Relaxed structures: Ni3Ag3Sn2

In Ni3Ag3Sn2 at 10 GPa, every Ni atom was replaced by Co or Au. Each began in the structure of Ni3Ag3Sn2, and the atoms and the lattice relaxed at 10 GPa within its symmetry.

Ni3Ag3Sn2 (P4mm), at 10 GPa, relaxed in PBEsol (our DFT code):
{"group": "P4mm", "cell": {"a": 3.093, "c": 12.02}, "sites": [["Ag", "1a", 0, 0, 0.0095], ["Ag", "1a", 0, 0, 0.4799], ["Ag", "1b", 0.5, 0.5, 0.6167], ["Ni", "1b", 0.5, 0.5, 0.1315], ["Ni", "1b", 0.5, 0.5, 0.3556], ["Ni", "1b", 0.5, 0.5, 0.8886], ["Sn", "1a", 0, 0, 0.2443], ["Sn", "1a", 0, 0, 0.7738]]}

Ni3Ag3Sn2 (P4mm), at 10 GPa, relaxed in r2SCAN (our DFT code):
{"group": "P4mm", "cell": {"a": 3.097, "c": 12.216}, "sites": [["Ag", "1a", 0, 0, 0.0103], ["Ag", "1a", 0, 0, 0.4784], ["Ag", "1b", 0.5, 0.5, 0.616], ["Ni", "1b", 0.5, 0.5, 0.1326], ["Ni", "1b", 0.5, 0.5, 0.3539], ["Ni", "1b", 0.5, 0.5, 0.8891], ["Sn", "1a", 0, 0, 0.2439], ["Sn", "1a", 0, 0, 0.7757]]}

Co3Ag3Sn2 (P4mm), at 10 GPa, spin-polarized, relaxed in PBE (VASP):
{"group": "P4mm", "cell": {"a": 3.084, "c": 12.53}, "sites": [["Ag", "1a", 0, 0, 0.0096], ["Ag", "1a", 0, 0, 0.4799], ["Ag", "1b", 0.5, 0.5, 0.6184], ["Co", "1b", 0.5, 0.5, 0.1314], ["Co", "1b", 0.5, 0.5, 0.354], ["Co", "1b", 0.5, 0.5, 0.887], ["Sn", "1a", 0, 0, 0.2433], ["Sn", "1a", 0, 0, 0.7764]]}

Co3Ag3Sn2 (P4mm), at 10 GPa, spin-polarized, relaxed in PBEsol (our DFT code) (doubtful):
{"group": "P4mm", "cell": {"a": 2.999, "c": 12.643}, "sites": [["Ag", "1a", 0, 0, 0.0098], ["Ag", "1a", 0, 0, 0.4794], ["Ag", "1b", 0.5, 0.5, 0.6181], ["Co", "1b", 0.5, 0.5, 0.1312], ["Co", "1b", 0.5, 0.5, 0.3541], ["Co", "1b", 0.5, 0.5, 0.8881], ["Sn", "1a", 0, 0, 0.243], ["Sn", "1a", 0, 0, 0.7763]]}

Au3Ag3Sn2 (P4mm), at 10 GPa, relaxed in PBE (VASP):
{"group": "P4mm", "cell": {"a": 3.521, "c": 11.68}, "sites": [["Ag", "1a", 0, 0, 0], ["Ag", "1a", 0, 0, 0.5019], ["Ag", "1b", 0.5, 0.5, 0.619], ["Au", "1b", 0.5, 0.5, 0.1205], ["Au", "1b", 0.5, 0.5, 0.3792], ["Au", "1b", 0.5, 0.5, 0.8769], ["Sn", "1a", 0, 0, 0.2508], ["Sn", "1a", 0, 0, 0.7518]]}

Au3Ag3Sn2 (P4mm), at 10 GPa, relaxed in PBEsol (our DFT code):
{"group": "P4mm", "cell": {"a": 3.472, "c": 11.478}, "sites": [["Ag", "1a", 0, 0, 0.502], ["Ag", "1a", 0, 0, 0], ["Ag", "1b", 0.5, 0.5, 0.6193], ["Au", "1b", 0.5, 0.5, 0.1207], ["Au", "1b", 0.5, 0.5, 0.3791], ["Au", "1b", 0.5, 0.5, 0.8768], ["Sn", "1a", 0, 0, 0.2508], ["Sn", "1a", 0, 0, 0.7513]]}

Au3Ag3Sn2 (P4mm), at 10 GPa, relaxed in r2SCAN (our DFT code):
{"group": "P4mm", "cell": {"a": 3.505, "c": 11.548}, "sites": [["Ag", "1a", 0, 0, 0.0002], ["Ag", "1a", 0, 0, 0.5021], ["Ag", "1b", 0.5, 0.5, 0.6188], ["Au", "1b", 0.5, 0.5, 0.1207], ["Au", "1b", 0.5, 0.5, 0.3786], ["Au", "1b", 0.5, 0.5, 0.8763], ["Sn", "1a", 0, 0, 0.2509], ["Sn", "1a", 0, 0, 0.7522]]}
